Relaxed structures from a DFT study of N on F's site in CaF2 (Fm-3m)

They can include metastable forms and reference structures, such as a clean host or a free molecule. Learned potentials proposed many of the starting structures, and made any amorphous part.

A periodic cell (Ca39F77N, atomic moments summing to 1.3 μB), relaxed in r2SCAN:
117
Lattice="-8.1575 5.4383 8.1575 -8.1575 -8.1575 5.4383 8.1575 5.4383 8.1575" pbc="T T T"
F -1.371 -1.378 1.363
Ca -2.704 0.011 2.718
F 1.359 1.357 4.037
F -4.063 -4.042 4.061
F -1.35 -1.351 4.072
F -4.072 -1.342 4.077
F -4.073 1.369 4.075
F -1.358 1.387 4.082
Ca -5.42 -5.35 5.419
Ca -2.706 -2.702 5.436
Ca -5.434 0.011 5.432
Ca 0.004 0.007 5.427
Ca -2.723 2.727 5.443
Ca 2.716 2.714 5.423
N -6.796 -6.798 6.799
F -4.065 -4.056 6.797
F -6.795 -3.959 6.794
F -1.352 -1.353 6.796
F -6.795 -1.312 6.796
F -4.07 -1.349 6.792
F -6.799 1.369 6.791
F -4.072 1.359 6.795
F -1.358 1.363 6.794
F 1.358 1.36 6.781
F -6.799 4.064 6.785
F -4.084 4.085 6.802
F -1.364 4.085 6.804
F 1.359 4.076 6.797
F 4.072 4.071 6.794
Ca -8.174 -5.351 8.175
Ca -5.434 -2.693 8.16
Ca -8.159 0 8.157
Ca -2.711 0.001 8.156
Ca -5.435 2.694 8.154
Ca 0 2.719 8.153
F -6.796 -4.062 9.528
F -4.083 -4.083 9.511
F -9.532 -4.046 9.532
F -9.52 -1.352 9.523
F -6.798 -1.367 9.522
F -4.072 -1.357 9.518
F -1.358 -1.362 9.517
F -6.795 1.314 9.522
F -9.522 1.357 9.514
F -4.071 1.352 9.518
F -1.353 1.353 9.519
F 1.359 1.36 9.509
F -6.796 3.958 9.517
F -4.065 4.058 9.518
F -1.358 4.077 9.514
F 1.358 4.083 9.512
F 4.082 4.087 9.51
Ca -8.157 -2.708 10.889
Ca -2.724 -2.725 10.871
Ca -10.877 0.004 10.875
Ca -5.434 -0.009 10.882
Ca 0.003 -0.008 10.888
Ca -8.158 2.693 10.881
Ca -2.706 2.703 10.877
Ca 2.721 2.737 10.863
Ca -5.419 5.35 10.896
Ca -0.004 5.44 10.87
F -9.52 -1.356 12.24
F -6.798 -1.36 12.246
F -4.073 -1.369 12.238
F -1.361 -1.384 12.236
F -12.24 -1.336 12.238
F -6.793 1.349 12.244
F -4.073 1.345 12.241
F -9.517 1.357 12.244
F -1.351 1.351 12.239
F 1.359 1.382 12.222
F -1.36 4.081 12.23
F 1.364 4.091 12.227
F -4.08 6.775 12.236
F -1.366 6.794 12.23
F 1.358 6.799 12.23
F -4.063 4.041 12.251
F -6.797 4.057 12.254
Ca -10.891 -2.714 13.598
Ca -5.435 -2.719 13.594
Ca -8.161 -0.001 13.603
Ca -2.706 -0.008 13.598
Ca -5.436 2.701 13.61
Ca -0.001 2.746 13.592
Ca -2.719 5.433 13.598
Ca -0.002 8.147 13.582
F -1.375 9.486 14.938
F -12.274 -1.359 14.956
F -9.533 -1.359 14.957
F -6.797 -1.359 14.956
F -4.064 -1.358 14.957
F -1.319 -1.358 14.954
F -9.516 1.361 14.955
F -6.798 1.355 14.963
F -4.075 1.356 14.961
F -1.373 1.379 14.955
F -6.801 4.077 14.96
F -4.086 4.079 14.962
F -1.362 4.082 14.956
F -4.085 6.791 14.95
F -1.364 6.792 14.954
Ca -10.891 -0.003 16.312
Ca -5.435 0.001 16.318
Ca -8.158 2.719 16.317
Ca -2.73 2.732 16.319
Ca -5.448 5.438 16.315
Ca -2.731 8.146 16.312
Ca -0.018 10.791 16.297
F -9.523 1.356 17.669
F -6.799 1.361 17.672
F -4.085 1.368 17.682
F -6.8 4.078 17.693
F -4.085 4.084 17.677
F -4.086 6.799 17.67
Ca -5.443 2.724 19.047
F -6.798 4.08 20.431

A periodic cell (Ca39F77N, charge +2), relaxed in r2SCAN:
117
Lattice="-8.1575 5.4383 8.1575 -8.1575 -8.1575 5.4383 8.1575 5.4383 8.1575" pbc="T T T"
F -1.45 -1.324 1.39
Ca -2.795 -0.087 2.829
F -1.355 1.42 3.911
F 1.37 1.407 3.923
F -4.001 -3.997 4.069
F -4.104 -1.38 4.121
F -1.34 -1.338 4.096
F -4.081 1.339 4.087
F -6.924 -6.702 5.049
Ca 0.028 0.023 5.416
Ca -2.695 2.719 5.425
Ca 2.752 2.721 5.445
Ca -5.239 -5.17 5.484
Ca -2.647 -2.674 5.48
Ca -5.453 -0.002 5.454
N -7.057 -6.844 6.538
F -8.55 -6.7 6.661
F -1.341 1.372 6.728
F 1.368 1.367 6.744
F -6.763 4.115 6.709
F -6.734 -4.009 6.841
F -6.796 -1.342 6.807
F -4.055 -1.321 6.805
F -1.31 -1.329 6.815
F -6.796 1.4 6.792
F -4.059 1.373 6.782
F -4.051 4.077 6.783
F -1.365 4.105 6.808
F 1.377 4.095 6.807
F 4.082 4.077 6.811
F -3.981 -3.985 6.865
Ca -2.707 0.018 8.14
Ca 0.003 2.752 8.119
Ca -5.393 -2.633 8.201
Ca -8.156 0.006 8.157
Ca -5.401 2.687 8.152
Ca 2.746 5.43 8.153
Ca -8.096 -5.167 8.345
F -4.06 -4.081 9.528
F -9.511 -1.32 9.523
F -6.793 -1.327 9.534
F -4.047 -1.33 9.533
F -1.349 -1.346 9.53
F -9.526 1.397 9.524
F -6.797 1.35 9.516
F -4.068 1.375 9.504
F -1.368 1.392 9.478
F 1.323 1.352 9.483
F -6.815 3.983 9.506
F -4.089 4.105 9.507
F -1.374 4.098 9.499
F 1.35 4.072 9.508
F 4.05 4.06 9.541
F -9.503 -3.984 9.579
F -6.731 -3.973 9.612
Ca -0.081 0.071 10.82
Ca -2.727 -2.729 10.858
Ca -8.156 -2.642 10.946
Ca -10.874 0.01 10.871
Ca -5.435 0.022 10.874
Ca -8.148 2.682 10.916
Ca -2.717 2.746 10.851
Ca 2.691 2.714 10.86
Ca -5.404 5.364 10.921
Ca 0.007 5.419 10.855
F -12.404 -1.31 12.227
F -4.05 -1.346 12.231
F 1.385 1.251 12.223
F -4.074 1.385 12.215
F -1.351 1.36 12.216
F 1.353 4.031 12.238
F -4.073 4.06 12.238
F -1.351 4.062 12.232
F -4.074 6.774 12.24
F -1.358 6.768 12.22
F 1.374 6.761 12.207
F -1.274 -1.468 12.303
F -9.572 -1.328 12.259
F -6.783 -1.332 12.264
F -9.499 1.365 12.26
F -6.784 1.369 12.252
F -6.791 4.091 12.264
Ca -2.743 0.069 13.501
Ca 0.013 8.08 13.513
Ca -10.901 -2.697 13.593
Ca -8.146 0.008 13.624
Ca -5.443 2.72 13.62
Ca 0.014 2.719 13.593
Ca -2.711 5.415 13.6
F -6.722 -1.368 14.949
F -3.8 -1.378 14.941
F -4.057 1.348 14.918
F -1.342 4.021 14.945
F -1.435 9.344 14.867
F -9.545 -1.354 14.96
F -12.38 -1.314 14.962
F -1.346 1.261 14.966
F -9.478 1.37 14.98
F -6.773 1.355 14.969
F -6.795 4.085 15.031
F -4.077 4.071 14.961
F -1.359 6.741 14.956
F -4.095 6.772 14.961
Ca -0.108 10.428 16.205
Ca -10.856 0 16.346
Ca -5.392 -0.03 16.285
Ca -8.136 2.708 16.347
Ca -2.705 2.731 16.298
Ca -5.446 5.43 16.329
Ca -2.79 8.085 16.317
F -6.741 1.323 17.639
F -4.023 1.314 17.623
F -9.487 1.357 17.677
F -4.062 4.053 17.655
F -4.116 6.765 17.692
F -6.785 4.068 17.949
Ca -5.315 2.618 18.942

A periodic cell (Ca39F77N, charge +4), relaxed in r2SCAN:
117
Lattice="-8.1575 5.4383 8.1575 -8.1575 -8.1575 5.4383 8.1575 5.4383 8.1575" pbc="T T T"
F -1.355 -1.15 1.345
Ca -2.832 -0.125 2.842
F 1.294 1.375 2.923
F -3.977 -4.039 3.967
F -1.294 1.375 4.025
F -4.133 -1.423 4.134
F -1.384 -1.359 4.126
F -4.074 1.311 4.123
Ca -5.133 -5.459 5.117
Ca -5.469 -0.077 5.45
Ca -2.742 -2.74 5.475
Ca -0.119 -0.127 5.587
Ca -2.842 2.696 5.55
Ca 2.826 2.828 5.558
F 1.323 1.392 6.53
F -6.764 3.885 6.689
F -8.389 -6.77 6.831
F -6.84 -5.266 6.828
F -4.312 -4.115 6.771
F -6.827 -1.719 6.822
F -4.081 -1.376 6.846
F -6.811 1.201 6.785
F -4.11 1.297 6.826
F -1.399 1.338 6.788
F -1.332 4.05 6.81
F -4.114 4.061 6.821
F 1.391 4.139 6.768
F -1.412 -1.424 6.886
F 4.107 4.135 6.862
N -6.987 -6.659 6.96
Ca -5.432 2.624 8.132
Ca 0.012 2.721 8.135
Ca -2.671 5.393 8.117
Ca -8.163 -0.021 8.153
Ca -2.713 -0.015 8.214
Ca -5.327 -2.624 8.278
Ca -8.586 -5.011 8.585
F -6.809 -4.153 9.446
F -4.08 -4.075 9.545
F -6.784 -1.36 9.547
F -9.497 -1.302 9.485
F -4.081 1.327 9.524
F -1.312 1.316 9.513
F 1.343 1.344 9.515
F -6.821 1.428 9.522
F -9.484 1.464 9.503
F -3.987 3.959 9.459
F -1.329 4.053 9.49
F 1.376 4.079 9.48
F -6.756 4.267 9.484
F -1.343 -1.382 9.634
F -4.054 -1.338 9.591
F 4.069 4.081 9.56
F -9.77 -3.812 9.762
Ca -10.793 0.041 10.799
Ca -2.652 2.651 10.825
Ca 2.687 2.722 10.844
Ca -0.013 5.438 10.818
Ca -2.716 -2.715 10.907
Ca 0.016 -0.025 10.914
Ca -5.475 0.056 10.9
Ca -8.165 2.774 10.892
Ca -5.144 5.122 10.891
Ca -8.15 -2.585 11.005
F -12.117 -1.426 12.109
F -4.09 -1.326 12.244
F -1.356 1.326 12.221
F -9.498 1.401 12.242
F -4.116 1.387 12.212
F -6.82 1.48 12.247
F -1.387 4.101 12.183
F 1.324 4.052 12.208
F 1.357 6.732 12.21
F -4.317 6.766 12.232
F -1.476 6.761 12.194
F -9.507 -1.307 12.259
F -6.785 -1.277 12.288
F -3.981 3.966 12.295
F -6.781 4.308 12.26
F 1.388 1.313 12.405
F -1.339 -1.422 12.461
Ca -2.825 0.092 13.489
Ca -0.108 2.804 13.467
Ca -0.033 8.023 13.504
Ca -5.414 -2.678 13.625
Ca -8.173 0.047 13.629
Ca -5.475 2.729 13.647
Ca -2.742 5.442 13.623
F -12.467 -1.427 14.903
F -9.604 -1.362 14.949
F -4.06 1.388 14.947
F -1.405 4.023 14.928
F -1.414 9.366 14.85
F -6.744 -1.342 14.96
F -3.777 -1.335 14.999
F -9.621 1.333 14.975
F -1.287 1.262 14.957
F -6.813 1.363 14.98
F -6.855 4.074 15.023
F -4.146 4.136 14.953
F -1.375 6.732 14.965
F -4.094 6.834 14.965
Ca -0.002 10.522 16.01
Ca -10.945 -0.018 16.316
Ca -5.43 -0.015 16.331
Ca -2.851 2.84 16.318
Ca -5.475 5.451 16.324
Ca -2.744 8.141 16.335
Ca -8.181 2.666 16.384
F -9.566 1.315 17.662
F -6.82 1.307 17.668
F -4.115 1.326 17.659
F -4.118 4.115 17.662
F -4.092 6.799 17.651
F -6.806 4.057 17.779
Ca -5.423 2.655 18.989
F -6.744 3.985 20.617

A periodic cell (Ca39F77N, charge -1, atomic moments summing to 0.7 μB), relaxed in r2SCAN:
117
Lattice="-8.1575 5.4383 8.1575 -8.1575 -8.1575 5.4383 8.1575 5.4383 8.1575" pbc="T T T"
F -1.372 -1.366 1.367
Ca -2.732 -0.004 2.716
F -4.058 -4.076 4.062
F -4.089 -1.358 4.091
F -1.374 -1.374 4.086
F -1.382 1.333 4.096
F -4.09 1.36 4.078
F 1.357 1.36 4.237
Ca -2.73 -2.734 5.438
Ca -5.444 0.007 5.445
Ca 0.001 -0.006 5.442
Ca -2.715 2.712 5.432
Ca 2.717 2.72 5.45
Ca -8.14 -8.085 5.455
Ca -5.454 -5.511 5.458
N -6.798 -6.799 6.797
F -4.067 -4.074 6.808
F -6.798 -4.039 6.802
F -4.084 -1.358 6.798
F -1.368 -1.362 6.801
F -6.8 -1.342 6.801
F -6.799 1.367 6.8
F -4.082 1.358 6.799
F -1.362 1.356 6.806
F -6.79 4.079 6.783
F -4.062 4.069 6.782
F -1.348 4.067 6.804
F 1.357 4.077 6.812
F 4.073 4.085 6.812
F 1.361 1.359 6.868
Ca -8.14 -5.513 8.139
Ca -5.444 -2.744 8.152
Ca -8.156 0 8.157
Ca -2.728 0 8.156
Ca -5.443 2.745 8.16
Ca 0.003 2.714 8.171
Ca -2.707 5.434 8.161
Ca 2.71 5.437 8.165
F -9.536 -4.075 9.533
F -6.79 -4.077 9.532
F -4.065 -4.069 9.53
F -9.513 -1.361 9.516
F -6.797 -1.366 9.512
F -4.082 -1.359 9.514
F -1.362 -1.357 9.505
F -6.797 1.343 9.514
F -9.515 1.355 9.517
F -4.083 1.359 9.513
F -1.37 1.361 9.514
F 1.364 1.36 9.536
F -6.796 4.038 9.511
F -4.066 4.074 9.509
F -1.349 4.076 9.526
F 1.358 4.075 9.531
F 4.066 4.071 9.525
Ca -8.154 -2.736 10.865
Ca -2.716 -2.713 10.882
Ca -10.877 -0.006 10.882
Ca -5.444 -0.005 10.869
Ca 0.001 0.005 10.872
Ca -8.15 2.742 10.868
Ca -2.729 2.733 10.876
Ca 2.716 2.704 10.896
Ca 0.007 5.442 10.884
Ca -5.456 5.513 10.858
F -12.215 -1.384 12.22
F -9.504 -1.367 12.228
F -6.799 -1.365 12.232
F -4.092 -1.361 12.233
F -1.379 -1.335 12.218
F -9.508 1.355 12.233
F -6.795 1.356 12.227
F -4.089 1.357 12.228
F -1.374 1.373 12.226
F 1.353 1.366 12.239
F -6.804 4.075 12.234
F -1.35 4.084 12.242
F 1.362 4.085 12.244
F -1.347 6.806 12.244
F 1.358 6.805 12.244
F -4.056 4.075 12.253
F -4.059 6.822 12.256
Ca -8.15 -0.003 13.589
Ca -2.731 0.002 13.597
Ca -5.441 2.736 13.577
Ca 0.007 2.697 13.606
Ca -2.719 5.443 13.592
Ca 0.003 8.175 13.607
F -9.507 1.36 14.946
F -6.797 1.363 14.944
F -4.09 1.369 14.947
F -1.374 1.363 14.949
F -6.795 4.078 14.933
F -1.378 9.511 14.934
F -12.077 -1.36 14.955
F -9.455 -1.36 14.956
F -6.801 -1.359 14.956
F -4.144 -1.358 14.957
F -1.518 -1.361 14.953
F -4.073 4.08 14.959
F -1.355 4.083 14.954
F -4.069 6.801 14.963
F -1.357 6.799 14.96
Ca -10.865 0.002 16.312
Ca -5.448 0.002 16.309
Ca -8.154 2.724 16.299
Ca -2.707 2.706 16.309
Ca -5.432 5.438 16.315
Ca -2.709 8.17 16.32
F -6.798 4.08 17.606
F -9.509 1.371 17.666
F -6.801 1.361 17.659
F -4.085 1.353 17.663
F -4.068 4.074 17.664
F -4.074 6.798 17.673
Ca -5.439 2.718 19.022
F -6.796 4.08 20.232

A periodic cell (Ca39F77N, charge +1, atomic moments summing to 0.7 μB), relaxed in r2SCAN:
117
Lattice="-8.1575 5.4383 8.1575 -8.1575 -8.1575 5.4383 8.1575 5.4383 8.1575" pbc="T T T"
F -1.372 -1.318 1.315
Ca -2.75 -0.053 2.778
F -1.369 1.419 4.045
F 1.388 1.416 4.037
F -4.078 -4.054 4.063
F -4.087 -1.372 4.091
F -1.354 -1.334 4.069
F -4.079 1.345 4.085
Ca -5.415 -5.364 5.364
Ca -2.703 -2.71 5.449
Ca -5.449 -0.019 5.449
Ca -0.004 0.024 5.441
Ca -2.744 2.735 5.473
Ca 2.742 2.732 5.471
F -6.756 3.968 6.694
F -9.292 -6.808 6.784
N -7.795 -6.793 6.805
F -6.767 -4.128 6.848
F -4.074 -4.072 6.779
F -6.802 -1.396 6.808
F -4.07 -1.356 6.8
F -1.351 -1.346 6.792
F -6.8 1.322 6.79
F -4.081 1.356 6.801
F -1.362 1.377 6.785
F 1.356 1.373 6.78
F -4.085 4.095 6.813
F -1.368 4.101 6.842
F 1.362 4.098 6.835
F 4.077 4.094 6.814
Ca -5.417 -2.688 8.167
Ca -8.157 0.001 8.16
Ca -2.706 -0.001 8.155
Ca -5.42 2.696 8.157
Ca 0.001 2.725 8.165
Ca -2.747 5.445 8.167
Ca -8.156 -5.173 8.42
F -4.085 -4.088 9.507
F -1.362 -1.368 9.533
F -9.518 -1.318 9.531
F -6.797 -1.319 9.528
F -4.076 -1.349 9.519
F -9.515 1.396 9.51
F -6.8 1.398 9.515
F -4.067 1.361 9.514
F -1.356 1.352 9.526
F 1.35 1.353 9.521
F -6.77 4.134 9.475
F -4.073 4.083 9.541
F -1.365 4.081 9.523
F 1.361 4.086 9.526
F 4.078 4.081 9.531
F -9.575 -3.96 9.637
F -6.752 -3.963 9.633
Ca -2.744 -2.728 10.85
Ca -10.868 0.026 10.869
Ca -5.448 0.021 10.872
Ca 0.001 -0.019 10.876
Ca -8.158 2.737 10.863
Ca -2.705 2.72 10.874
Ca 2.701 2.723 10.862
Ca -0.009 5.419 10.87
Ca -8.159 -2.637 10.96
Ca -5.414 5.368 10.955
F -12.23 -1.335 12.236
F -4.079 -1.341 12.232
F -1.352 1.34 12.244
F -9.515 1.39 12.23
F -6.806 1.385 12.231
F -4.083 1.373 12.228
F 1.345 1.351 12.24
F -6.813 4.095 12.244
F -1.357 4.056 12.249
F 1.351 4.059 12.246
F -4.075 6.778 12.244
F -1.376 6.767 12.211
F 1.371 6.766 12.213
F -1.37 -1.411 12.268
F -9.532 -1.323 12.267
F -6.787 -1.321 12.269
F -4.08 4.06 12.256
Ca -2.751 0.058 13.539
Ca -0.004 8.083 13.521
Ca -5.423 -2.709 13.603
Ca -8.165 0.025 13.609
Ca -5.454 2.715 13.611
Ca -0.004 2.706 13.616
Ca -2.711 5.418 13.607
F -1.418 9.404 14.844
F -4.08 1.361 14.944
F -12.494 -1.352 14.96
F -9.584 -1.356 14.959
F -6.777 -1.357 14.959
F -3.922 -1.359 14.958
F -1.371 1.313 15.01
F -9.525 1.359 14.952
F -6.796 1.359 14.955
F -1.359 4.046 14.966
F -6.807 4.089 14.955
F -4.096 4.082 14.966
F -4.085 6.79 14.956
F -1.361 6.758 14.951
Ca 0 10.622 16.062
Ca -10.906 -0.001 16.313
Ca -5.424 -0.005 16.311
Ca -8.164 2.717 16.312
Ca -2.742 2.748 16.324
Ca -5.457 5.444 16.321
Ca -2.742 8.13 16.309
F -9.527 1.344 17.64
F -6.799 1.344 17.64
F -4.083 1.35 17.668
F -6.801 4.068 17.695
F -4.082 4.088 17.677
F -4.09 6.801 17.673
Ca -5.421 2.709 19.006
F -6.769 4.028 20.436

A periodic cell (Ca39F77N, charge +3, atomic moments summing to 0.8 μB), relaxed in r2SCAN:
117
Lattice="-8.1575 5.4383 8.1575 -8.1575 -8.1575 5.4383 8.1575 5.4383 8.1575" pbc="T T T"
F -1.346 -1.339 1.365
Ca -2.722 -0.031 2.746
F 1.231 1.29 2.85
F -3.966 -4.016 3.958
F -4.077 -1.366 4.093
F -1.349 -1.355 4.105
F -4.041 1.348 4.098
F -1.291 1.361 4.203
Ca -5.136 -5.432 5.113
Ca -2.72 -2.71 5.448
Ca -5.438 -0.04 5.426
Ca -2.802 2.702 5.548
Ca 2.798 2.821 5.517
Ca -0.094 -0.121 5.587
F 1.344 1.379 6.56
F -6.894 -5.356 6.748
F 1.38 4.121 6.743
F -4.295 -4.104 6.757
F -6.815 -1.645 6.803
F -4.085 -1.373 6.827
F -6.803 1.249 6.781
F -4.108 1.319 6.823
F -6.829 3.996 6.783
F -4.118 4.066 6.826
F -1.338 4.057 6.808
F 4.093 4.117 6.827
F -9.339 -6.75 6.861
N -6.878 -6.741 6.899
F -1.402 -1.416 6.863
F -1.38 1.332 6.853
Ca -5.452 2.659 8.137
Ca 0.019 2.72 8.139
Ca -2.666 5.396 8.119
Ca -8.145 -0.007 8.154
Ca -2.719 -0.01 8.208
Ca -5.355 -2.641 8.253
Ca -8.669 -5.199 8.397
F -6.875 -4.238 9.35
F -4.092 -4.073 9.522
F -6.776 -1.38 9.537
F -9.486 -1.33 9.484
F -4.076 1.336 9.533
F -1.306 1.326 9.534
F -9.47 1.398 9.504
F -6.795 1.399 9.534
F 1.369 1.363 9.508
F -3.968 3.964 9.473
F -1.322 4.056 9.496
F 1.376 4.095 9.471
F 4.103 4.107 9.524
F -6.742 4.227 9.526
F -4.061 -1.354 9.563
F -1.339 -1.365 9.568
F -9.718 -3.903 9.686
Ca -10.793 0.028 10.796
Ca 2.727 2.769 10.826
Ca -0.01 5.462 10.828
Ca -2.705 -2.706 10.888
Ca -8.154 -2.646 10.937
Ca -5.43 0.029 10.915
Ca 0.03 -0.016 10.901
Ca -2.649 2.632 10.859
Ca -8.142 2.749 10.893
Ca -5.139 5.117 10.906
F -12.113 -1.418 12.12
F -9.489 -1.339 12.232
F -1.315 1.336 12.244
F -9.486 1.385 12.232
F -1.38 4.12 12.175
F 1.348 4.09 12.195
F -4.298 6.77 12.216
F -1.456 6.793 12.204
F 1.352 6.771 12.228
F -1.324 -1.379 12.281
F -6.785 -1.308 12.256
F -4.052 -1.347 12.256
F -4.066 1.351 12.263
F -6.778 1.452 12.251
F -3.97 3.953 12.304
F -6.742 4.271 12.288
F 1.427 1.37 12.38
Ca -0.093 2.841 13.462
Ca -5.421 -2.671 13.611
Ca -8.165 0.03 13.607
Ca -2.723 0.013 13.576
Ca -2.733 5.461 13.618
Ca -0.026 8.093 13.554
Ca -5.438 2.703 13.665
F -12.438 -1.422 14.898
F -9.61 -1.357 14.942
F -1.376 4.119 14.921
F -4.093 6.836 14.945
F -1.397 9.459 14.908
F -6.801 -1.339 14.954
F -3.993 -1.341 14.987
F -9.604 1.336 14.959
F -6.813 1.358 14.98
F -4.035 1.372 14.975
F -1.289 1.472 14.951
F -6.833 4.062 15.031
F -4.122 4.13 14.959
F -1.365 6.784 14.958
Ca -0.086 10.712 16.185
Ca -10.929 0 16.308
Ca -5.441 -0.008 16.329
Ca -2.802 2.829 16.312
Ca -5.46 5.451 16.318
Ca -2.721 8.146 16.326
Ca -8.179 2.677 16.37
F -4.078 6.806 17.642
F -9.561 1.332 17.666
F -6.826 1.331 17.687
F -4.115 1.347 17.677
F -4.102 4.11 17.663
F -6.793 4.068 17.76
Ca -5.442 2.664 19.016
F -6.732 4.038 20.579

A periodic cell (Ca39F77N, charge +2), relaxed in r2SCAN:
117
Lattice="-8.1575 5.4383 8.1575 -8.1575 -8.1575 5.4383 8.1575 5.4383 8.1575" pbc="T T T"
F -1.444 -1.355 1.376
Ca -2.781 -0.084 2.812
F -1.356 1.413 3.955
F 1.367 1.402 3.971
F -3.998 -3.999 4.054
F -4.099 -1.379 4.107
F -1.337 -1.338 4.084
F -4.083 1.333 4.078
F -7.115 -6.529 5.275
Ca -5.453 -0.008 5.443
Ca 0.023 0.018 5.429
Ca -2.703 2.71 5.429
Ca 2.744 2.721 5.449
Ca -5.236 -5.174 5.455
Ca -2.646 -2.673 5.465
N -7.353 -6.86 6.707
F -8.86 -6.771 6.732
F -1.347 1.37 6.74
F -6.764 4.147 6.7
F -6.726 -4.048 6.829
F -3.986 -3.992 6.848
F -6.797 -1.354 6.798
F -4.06 -1.33 6.796
F -1.32 -1.334 6.809
F -6.797 1.397 6.785
F -4.071 1.367 6.778
F 1.366 1.364 6.756
F -4.061 4.076 6.775
F -1.373 4.105 6.807
F 1.367 4.096 6.805
F 4.079 4.077 6.807
Ca -2.716 0.017 8.134
Ca -5.406 2.688 8.144
Ca -0.002 2.748 8.121
Ca 2.742 5.432 8.147
Ca -5.403 -2.644 8.193
Ca -8.155 0 8.153
Ca -8.109 -5.176 8.35
F -4.068 -4.085 9.517
F -9.516 -1.325 9.515
F -6.793 -1.328 9.529
F -4.054 -1.335 9.526
F -1.357 -1.349 9.514
F 1.322 1.349 9.481
F -9.529 1.383 9.514
F -6.799 1.356 9.51
F -4.074 1.375 9.502
F -1.381 1.39 9.48
F -6.805 4 9.489
F -4.097 4.106 9.51
F -1.382 4.096 9.495
F 1.351 4.074 9.506
F 4.053 4.061 9.529
F -9.521 -3.983 9.583
F -6.742 -3.976 9.606
Ca -2.732 -2.734 10.849
Ca -0.087 0.069 10.802
Ca 2.695 2.716 10.845
Ca -8.162 -2.643 10.937
Ca -10.877 0.01 10.858
Ca -5.438 0.018 10.87
Ca -8.152 2.679 10.903
Ca -2.725 2.744 10.85
Ca -5.418 5.362 10.932
Ca -0.004 5.412 10.852
F -12.449 -1.32 12.222
F -4.05 -1.349 12.226
F 1.391 1.246 12.199
F -9.502 1.36 12.249
F -6.788 1.365 12.244
F -4.073 1.376 12.213
F -1.35 1.353 12.211
F 1.355 4.024 12.23
F -4.081 4.056 12.239
F -1.354 4.053 12.228
F -4.077 6.77 12.236
F -1.362 6.768 12.213
F 1.371 6.753 12.198
F -1.273 -1.473 12.264
F -9.597 -1.335 12.252
F -6.793 -1.335 12.257
F -6.798 4.083 12.258
Ca -2.737 0.059 13.501
Ca 0.011 8.079 13.512
Ca -10.918 -2.706 13.593
Ca -8.156 0.005 13.613
Ca -5.445 2.71 13.617
Ca 0.015 2.711 13.589
Ca -2.71 5.408 13.595
F -9.57 -1.358 14.95
F -6.742 -1.374 14.942
F -3.82 -1.378 14.937
F -4.055 1.34 14.914
F -1.341 4.023 14.941
F -1.361 6.737 14.947
F -1.441 9.341 14.857
F -12.444 -1.314 14.961
F -6.779 1.346 14.96
F -1.339 1.276 14.961
F -9.487 1.361 14.97
F -6.794 4.075 15.026
F -4.081 4.066 14.957
F -4.096 6.766 14.953
Ca -0.119 10.436 16.192
Ca -10.868 -0.006 16.339
Ca -5.398 -0.039 16.274
Ca -8.144 2.704 16.332
Ca -2.703 2.729 16.285
Ca -5.451 5.427 16.324
Ca -2.787 8.082 16.308
F -6.752 1.316 17.627
F -4.023 1.308 17.611
F -4.061 4.048 17.649
F -9.493 1.354 17.667
F -4.116 6.764 17.68
F -6.794 4.057 17.937
Ca -5.32 2.61 18.92
